Relaxed structures: Mg2CrWO8

In Mg2CrWO8, every W atom was replaced by S, Se or Mo. Each began in the structure of Mg2CrWO8, and the atoms and the lattice relaxed within its symmetry.

Mg2CrSeO8 (Amm2), held on the lattice of Mg2CrWO8, relaxed in PBEsol (VASP):
{"group": "Amm2", "cell": {"a": 6.353, "b": 5.65, "c": 8.471}, "sites": [["Cr", "2b", 0.5, 0, 0.6448], ["Mg", "4c", 0.2543, 0, 0.0011], ["O", "4c", 0.215, 0, 0.2417], ["O", "4c", 0.2953, 0, 0.758], ["O", "4d", 0, 0.243, 0.4678], ["O", "4e", 0.5, 0.2497, 0.534], ["Se", "2a", 0, 0, 0.3502]]}
